Relaxed structures: C21H12OS2

In C21H12OS2, every S atom was replaced by Se or Te. Each began in the structure of C21H12OS2, and the atoms and the lattice relaxed within its symmetry.

C21H12OS2 (P2/c), relaxed in r2SCAN+D3(BJ) (our DFT code) (doubtful: two programs disagree under rVV10):
{"group": "P2/c", "cell": {"a": 16.843, "b": 6.36, "c": 6.888, "beta": 91.82}, "sites": [["C", "2f", 0.5, 0.3389, 0.75], ["C", "4g", 0.0756, 0.2121, 0.4816], ["C", "4g", 0.0957, 0.4035, 0.3984], ["C", "4g", 0.1347, 0.0639, 0.5208], ["C", "4g", 0.1736, 0.4471, 0.3536], ["C", "4g", 0.2128, 0.1069, 0.4768], ["C", "4g", 0.2338, 0.2989, 0.3918], ["C", "4g", 0.3154, 0.3453, 0.3449], ["C", "4g", 0.3514, 0.4608, 0.8242], ["C", "4g", 0.432, 0.4812, 0.7847], ["C", "4g", 0.4581, 0.3112, 0.2719], ["H", "4g", 0.0145, 0.1792, 0.5161], ["H", "4g", 0.0502, 0.48, 0.867], ["H", "4g", 0.1204, 0.085, 0.0879], ["H", "4g", 0.1877, 0.4047, 0.7856], ["H", "4g", 0.2584, 0.0084, 0.0122], ["H", "4g", 0.321, 0.3128, 0.8416], ["O", "2f", 0.5, 0.1475, 0.75], ["S", "4g", 0.3826, 0.1409, 0.3106]]}

C21H12OS2 (P2/c), relaxed in rVV10 (our DFT code) (doubtful: two programs disagree under rVV10):
{"group": "P2/c", "cell": {"a": 16.906, "b": 6.345, "c": 6.903, "beta": 92.12}, "sites": [["C", "2f", 0.5, 0.3385, 0.75], ["C", "4g", 0.0746, 0.2121, 0.4806], ["C", "4g", 0.0949, 0.4051, 0.3972], ["C", "4g", 0.1338, 0.0624, 0.5209], ["C", "4g", 0.173, 0.4485, 0.3531], ["C", "4g", 0.2121, 0.1053, 0.4775], ["C", "4g", 0.2333, 0.2987, 0.3921], ["C", "4g", 0.315, 0.3448, 0.3454], ["C", "4g", 0.3514, 0.4603, 0.8248], ["C", "4g", 0.432, 0.4814, 0.785], ["C", "4g", 0.4581, 0.3095, 0.2719], ["H", "4g", 0.0134, 0.1793, 0.5145], ["H", "4g", 0.0494, 0.4772, 0.865], ["H", "4g", 0.1193, 0.0876, 0.0881], ["H", "4g", 0.1873, 0.4019, 0.7851], ["H", "4g", 0.2579, 0.0112, 0.0137], ["H", "4g", 0.3212, 0.3105, 0.8427], ["O", "2f", 0.5, 0.1443, 0.75], ["S", "4g", 0.3823, 0.137, 0.3101]]}

C21H12OS2 (P2/c), relaxed in BEEF-vdW (VASP):
{"group": "P2/c", "cell": {"a": 17.147, "b": 6.675, "c": 7.436, "beta": 90.11}, "sites": [["C", "2f", 0.5, 0.3557, 0.75], ["C", "4g", 0.0793, 0.2155, 0.4768], ["C", "4g", 0.1001, 0.3961, 0.3947], ["C", "4g", 0.1372, 0.0749, 0.5166], ["C", "4g", 0.1775, 0.4363, 0.3521], ["C", "4g", 0.2148, 0.1147, 0.475], ["C", "4g", 0.2367, 0.2961, 0.3916], ["C", "4g", 0.3178, 0.3404, 0.3471], ["C", "4g", 0.3534, 0.4738, 0.8274], ["C", "4g", 0.4329, 0.4922, 0.7858], ["C", "4g", 0.4586, 0.3098, 0.2721], ["H", "4g", 0.0188, 0.1852, 0.5097], ["H", "4g", 0.0557, 0.4939, 0.8622], ["H", "4g", 0.1222, 0.0651, 0.0819], ["H", "4g", 0.1921, 0.4246, 0.7852], ["H", "4g", 0.2591, 0.0056, 0.5106], ["H", "4g", 0.3234, 0.3329, 0.8462], ["O", "2f", 0.5, 0.1714, 0.75], ["S", "4g", 0.3846, 0.146, 0.3111]]}

C21H12OS2 (P2/c), relaxed in r2SCAN+rVV10 (our DFT code):
{"group": "P2/c", "cell": {"a": 16.846, "b": 6.344, "c": 6.844, "beta": 91.95}, "sites": [["C", "2f", 0.5, 0.3375, 0.75], ["C", "4g", 0.0757, 0.2117, 0.482], ["C", "4g", 0.0957, 0.404, 0.3986], ["C", "4g", 0.1349, 0.0631, 0.5213], ["C", "4g", 0.1736, 0.448, 0.3537], ["C", "4g", 0.213, 0.1066, 0.4772], ["C", "4g", 0.2339, 0.2994, 0.392], ["C", "4g", 0.3155, 0.3462, 0.3449], ["C", "4g", 0.3515, 0.4594, 0.8241], ["C", "4g", 0.4321, 0.4801, 0.7847], ["C", "4g", 0.4581, 0.312, 0.2719], ["H", "4g", 0.0146, 0.1785, 0.5166], ["H", "4g", 0.0502, 0.4791, 0.8672], ["H", "4g", 0.1208, 0.0866, 0.0885], ["H", "4g", 0.1877, 0.4029, 0.7855], ["H", "4g", 0.2588, 0.0091, 0.0127], ["H", "4g", 0.321, 0.3108, 0.8414], ["O", "2f", 0.5, 0.1455, 0.75], ["S", "4g", 0.3826, 0.1413, 0.3107]]}

C21H12OS2 (P2/c), relaxed in HSE06+D3(BJ) (our DFT code):
{"group": "P2/c", "cell": {"a": 16.859, "b": 6.393, "c": 6.985, "beta": 90.76}, "sites": [["C", "2f", 0.5, 0.3388, 0.75], ["C", "4g", 0.0772, 0.2112, 0.4937], ["C", "4g", 0.0963, 0.3966, 0.4018], ["C", "4g", 0.1368, 0.069, 0.5381], ["C", "4g", 0.1738, 0.4405, 0.3543], ["C", "4g", 0.2146, 0.1126, 0.4914], ["C", "4g", 0.2345, 0.2989, 0.3986], ["C", "4g", 0.3162, 0.3463, 0.3498], ["C", "4g", 0.3515, 0.461, 0.8287], ["C", "4g", 0.432, 0.4805, 0.7864], ["C", "4g", 0.458, 0.3143, 0.2729], ["H", "4g", 0.0163, 0.1777, 0.5302], ["H", "4g", 0.0503, 0.4918, 0.8656], ["H", "4g", 0.1231, 0.0757, 0.1113], ["H", "4g", 0.1874, 0.4158, 0.7797], ["H", "4g", 0.2608, 0.0024, 0.5307], ["H", "4g", 0.3207, 0.3144, 0.8474], ["O", "2f", 0.5, 0.1497, 0.75], ["S", "4g", 0.3831, 0.1447, 0.3134]]}

C21H12OSe2 (P2/c), relaxed in rVV10 (our DFT code) (doubtful: two programs disagree under rVV10):
{"group": "P2/c", "cell": {"a": 16.074, "b": 6.473, "c": 7.454, "beta": 100.27}, "sites": [["C", "2f", 0.5, 0.4146, 0.25], ["C", "4g", 0.0743, 0.2182, 0.1198], ["C", "4g", 0.1121, 0.0516, 0.2231], ["C", "4g", 0.1166, 0.4081, 0.129], ["C", "4g", 0.1908, 0.0745, 0.335], ["C", "4g", 0.1952, 0.432, 0.2413], ["C", "4g", 0.2342, 0.2655, 0.3476], ["C", "4g", 0.3155, 0.2913, 0.4672], ["C", "4g", 0.3576, 0.4731, 0.5249], ["C", "4g", 0.4352, 0.4454, 0.6448], ["C", "4g", 0.4601, 0.2414, 0.6873], ["H", "4g", 0.0125, 0.1999, 0.0334], ["H", "4g", 0.08, 0.0971, 0.719], ["H", "4g", 0.0886, 0.4619, 0.5465], ["H", "4g", 0.2176, 0.0561, 0.9185], ["H", "4g", 0.2274, 0.4196, 0.7451], ["H", "4g", 0.3319, 0.3751, 0.9837], ["O", "2f", 0.5, 0.2237, 0.25], ["Se", "4g", 0.3796, 0.0551, 0.5715]]}

C21H12OSe2 (P2/c), relaxed in BEEF-vdW (VASP) (doubtful: the cells may differ in a second way, such as a distortion that only some of them made, so their differences needn't come from the stated change):
{"group": "P2/c", "cell": {"a": 16.764, "b": 6.721, "c": 7.968, "beta": 102.62}, "sites": [["C", "2f", 0.5, 0.4239, 0.75], ["C", "4g", 0.0786, 0.226, 0.451], ["C", "4g", 0.1149, 0.0674, 0.3823], ["C", "4g", 0.1212, 0.4053, 0.4864], ["C", "4g", 0.1924, 0.0881, 0.3482], ["C", "4g", 0.1988, 0.4265, 0.4525], ["C", "4g", 0.2363, 0.2683, 0.3818], ["C", "4g", 0.317, 0.2926, 0.3439], ["C", "4g", 0.3582, 0.4674, 0.3268], ["C", "4g", 0.4353, 0.441, 0.2868], ["C", "4g", 0.4602, 0.2451, 0.2716], ["H", "4g", 0.018, 0.2101, 0.4763], ["H", "4g", 0.0827, 0.0726, 0.8532], ["H", "4g", 0.0945, 0.4713, 0.0425], ["H", "4g", 0.2181, 0.0358, 0.7902], ["H", "4g", 0.2312, 0.4343, 0.9836], ["H", "4g", 0.3324, 0.3872, 0.8393], ["O", "2f", 0.5, 0.2404, 0.75], ["Se", "4g", 0.3812, 0.0665, 0.3086]]}

C21H12OSe2 (P2/c), relaxed in r2SCAN+rVV10 (our DFT code) (doubtful: the cells may differ in a second way, such as a distortion that only some of them made, so their differences needn't come from the stated change):
{"group": "P2/c", "cell": {"a": 16.0, "b": 6.467, "c": 7.415, "beta": 100.12}, "sites": [["C", "2f", 0.5, 0.4145, 0.25], ["C", "4g", 0.0756, 0.2125, 0.1241], ["C", "4g", 0.1136, 0.0487, 0.2297], ["C", "4g", 0.1178, 0.4013, 0.1295], ["C", "4g", 0.1922, 0.0732, 0.34], ["C", "4g", 0.1965, 0.4269, 0.2401], ["C", "4g", 0.2356, 0.2632, 0.3484], ["C", "4g", 0.317, 0.2906, 0.4667], ["C", "4g", 0.3585, 0.4726, 0.5234], ["C", "4g", 0.4357, 0.4457, 0.6439], ["C", "4g", 0.4603, 0.2426, 0.6868], ["H", "4g", 0.0137, 0.1928, 0.0391], ["H", "4g", 0.0815, 0.0992, 0.7285], ["H", "4g", 0.0897, 0.4707, 0.5455], ["H", "4g", 0.2192, 0.0551, 0.9254], ["H", "4g", 0.2287, 0.4256, 0.7409], ["H", "4g", 0.3325, 0.3768, 0.9815], ["O", "2f", 0.5, 0.2257, 0.25], ["Se", "4g", 0.3806, 0.0592, 0.5713]]}

C21H12OSe2 (P2/c), relaxed in HSE06+D3(BJ) (our DFT code) (doubtful: the cells may differ in a second way, such as a distortion that only some of them made, so their differences needn't come from the stated change):
{"group": "P2/c", "cell": {"a": 16.452, "b": 6.461, "c": 7.466, "beta": 102.5}, "sites": [["C", "2f", 0.5, 0.4145, 0.25], ["C", "4g", 0.0778, 0.2206, 0.1173], ["C", "4g", 0.1137, 0.0587, 0.2287], ["C", "4g", 0.1215, 0.4042, 0.1174], ["C", "4g", 0.1921, 0.0801, 0.3402], ["C", "4g", 0.2, 0.4262, 0.2289], ["C", "4g", 0.2368, 0.2647, 0.3431], ["C", "4g", 0.3182, 0.2906, 0.4634], ["C", "4g", 0.3588, 0.4724, 0.5206], ["C", "4g", 0.4358, 0.4455, 0.6427], ["C", "4g", 0.4601, 0.2434, 0.6855], ["H", "4g", 0.016, 0.2038, 0.0319], ["H", "4g", 0.0804, 0.0853, 0.7312], ["H", "4g", 0.095, 0.4692, 0.5289], ["H", "4g", 0.2177, 0.0464, 0.9302], ["H", "4g", 0.2336, 0.4305, 0.7257], ["H", "4g", 0.3326, 0.3775, 0.9787], ["O", "2f", 0.5, 0.227, 0.25], ["Se", "4g", 0.3814, 0.0605, 0.5678]]}

C21H12OTe2 (P2/c), relaxed in rVV10 (our DFT code) (doubtful: the cells may differ in a second way, such as a distortion that only some of them made, so their differences needn't come from the stated change):
{"group": "P2/c", "cell": {"a": 15.684, "b": 6.699, "c": 7.818, "beta": 96.58}, "sites": [["C", "2f", 0.5, 0.4278, 0.25], ["C", "4g", 0.0804, 0.2867, 0.1303], ["C", "4g", 0.1128, 0.1124, 0.2125], ["C", "4g", 0.1244, 0.467, 0.1639], ["C", "4g", 0.188, 0.1188, 0.3261], ["C", "4g", 0.1997, 0.4736, 0.2772], ["C", "4g", 0.2339, 0.2991, 0.3612], ["C", "4g", 0.3131, 0.3041, 0.4776], ["C", "4g", 0.3596, 0.47, 0.5402], ["C", "4g", 0.4357, 0.4372, 0.6523], ["C", "4g", 0.461, 0.2403, 0.6922], ["H", "4g", 0.0217, 0.2822, 0.0414], ["H", "4g", 0.079, 0.029, 0.6891], ["H", "4g", 0.1006, 0.3964, 0.5993], ["H", "4g", 0.2107, 0.0185, 0.8916], ["H", "4g", 0.2333, 0.3848, 0.7989], ["H", "4g", 0.3378, 0.3792, 0.0056], ["O", "2f", 0.5, 0.242, 0.25], ["Te", "4g", 0.3747, 0.0382, 0.575]]}

C21H12OTe2 (P2/c), relaxed in r2SCAN+rVV10 (our DFT code) (doubtful: the cells may differ in a second way, such as a distortion that only some of them made, so their differences needn't come from the stated change):
{"group": "P2/c", "cell": {"a": 15.689, "b": 6.705, "c": 7.787, "beta": 96.38}, "sites": [["C", "2f", 0.5, 0.4287, 0.25], ["C", "4g", 0.0832, 0.2888, 0.1349], ["C", "4g", 0.1142, 0.1164, 0.2197], ["C", "4g", 0.1286, 0.4664, 0.1638], ["C", "4g", 0.1896, 0.1219, 0.3309], ["C", "4g", 0.2039, 0.4722, 0.275], ["C", "4g", 0.2367, 0.2995, 0.3611], ["C", "4g", 0.3157, 0.3041, 0.4762], ["C", "4g", 0.3617, 0.4695, 0.5384], ["C", "4g", 0.4367, 0.4365, 0.6512], ["C", "4g", 0.4614, 0.2409, 0.6915], ["H", "4g", 0.0244, 0.2849, 0.0478], ["H", "4g", 0.0795, 0.023, 0.6998], ["H", "4g", 0.106, 0.3987, 0.5968], ["H", "4g", 0.2114, 0.0138, 0.8984], ["H", "4g", 0.2386, 0.3884, 0.793], ["H", "4g", 0.34, 0.3808, 0.004], ["O", "2f", 0.5, 0.2456, 0.25], ["Te", "4g", 0.3761, 0.0431, 0.5738]]}

C21H12OTe2 (P2/c), relaxed in HSE06+D3(BJ) (our DFT code) (doubtful: the cells may differ in a second way, such as a distortion that only some of them made, so their differences needn't come from the stated change):
{"group": "P2/c", "cell": {"a": 15.782, "b": 6.653, "c": 7.869, "beta": 98.58}, "sites": [["C", "2f", 0.5, 0.4333, 0.25], ["C", "4g", 0.084, 0.2743, 0.1135], ["C", "4g", 0.114, 0.1041, 0.205], ["C", "4g", 0.1296, 0.4525, 0.1405], ["C", "4g", 0.1889, 0.1124, 0.3209], ["C", "4g", 0.2045, 0.4609, 0.2563], ["C", "4g", 0.2363, 0.2904, 0.3489], ["C", "4g", 0.3156, 0.2966, 0.4687], ["C", "4g", 0.3608, 0.4636, 0.5321], ["C", "4g", 0.4364, 0.4309, 0.6484], ["C", "4g", 0.4611, 0.235, 0.6892], ["H", "4g", 0.0255, 0.2683, 0.0224], ["H", "4g", 0.0789, 0.0359, 0.6869], ["H", "4g", 0.1077, 0.4142, 0.5682], ["H", "4g", 0.21, 0.0216, 0.8936], ["H", "4g", 0.2398, 0.3994, 0.7725], ["H", "4g", 0.3386, 0.3864, 0.9966], ["O", "2f", 0.5, 0.2503, 0.25], ["Te", "4g", 0.3765, 0.0359, 0.5675]]}
